Crystal record: Y3CuAg2Ga3 (P-62m)

This crystal was derived from YAgAl (P-62m) by replacing 33.3% of the Ag by Cu in an ordered pattern, then replacing Al by Ga.

r2SCAN: meta-GGA DFT (VASP), gave the structure
PBEsol: plane-wave DFT (VASP), relaxed for itself
PET-MAD-S 1.6: machine-learned potential, relaxed for itself

Computing times, on virtual CPUs of a shared Intel Xeon server
Method | k-points | One run
r2SCAN (VASP) | 5×5×8 | not given
r2SCAN (GPAW) | 5×5×8 | 5.2 min on 8 CPUs
PBEsol (VASP) | 5×5×8 | not given
PET-MAD-S 1.6 | n/a | under 1 s on 1 CPU
One run is the wall time to compute the 9-atom cell from scratch, at fixed geometry with those k-points, plus any analysis of its bands, orbitals and charges, which differs between methods.

The density of states is a broadened average over interpolated bands, and can be 20% or more from the value at the Fermi level itself.

Formation energy (eV/atom): r2SCAN gives −0.519, PBEsol gives −0.510, PET-MAD-S 1.6 gives −0.520
Volume per atom (Å³): r2SCAN gives 20.17, PBEsol gives 19.58, PET-MAD-S 1.6 gives 20.22
Bulk modulus (GPa): PET-MAD-S 1.6 gives 80
Density of states at E_F (states/eV per atom): r2SCAN gives 0.46, PBEsol gives 0.53

It has no band gap in r2SCAN.

At 0 K, PET-MAD-S 1.6 finds no imaginary vibration in a supercell of 18 atoms.

The crystal is hexagonal (P-62m). Its primitive cell in JSON:
{"lattice_angstrom": [[7.2214, 0.0, 0.0], [-3.6107, 6.2539, 0.0], [0.0, 0.0, 4.0194]], "species": ["Ga", "Ga", "Ga", "Y", "Y", "Y", "Cu", "Ag", "Ag"], "fractional": [[0.0, 0.2295, 0.5], [0.2295, 0.0, 0.5], [0.7705, 0.7705, 0.5], [0.0, 0.6025, 0.0], [0.6025, 0.0, 0.0], [0.3975, 0.3975, 0.0], [0.0, 0.0, 0.0], [0.6667, 0.3333, 0.5], [0.3333, 0.6667, 0.5]]}